Relaxed structures: SnO

In a sheet of SnO, every Sn atom was replaced by Mg, Cd or Pb. Each began in the structure of SnO, and the atoms and the in-plane lattice relaxed within its symmetry.

A sheet of MgO, unstable to distortion according to a learned potential, relaxed in PBE (VASP):
4
Lattice="3.9976 0 0 0 3.9976 0 0 0 15.379" pbc="T T F"
O 0 0 7.689
Mg 1.999 0 7.689
Mg 0 1.999 7.689
O 1.999 1.999 7.689

A sheet of PbO, held on the lattice of SnO, relaxed in PBE (VASP):
4
Lattice="3.8496 0 0 0 3.8496 0 0 0 15.3233" pbc="T T F"
Pb 1.925 0 6.391
O 0 0 7.662
O 1.925 1.925 7.662
Pb 0 1.925 8.932
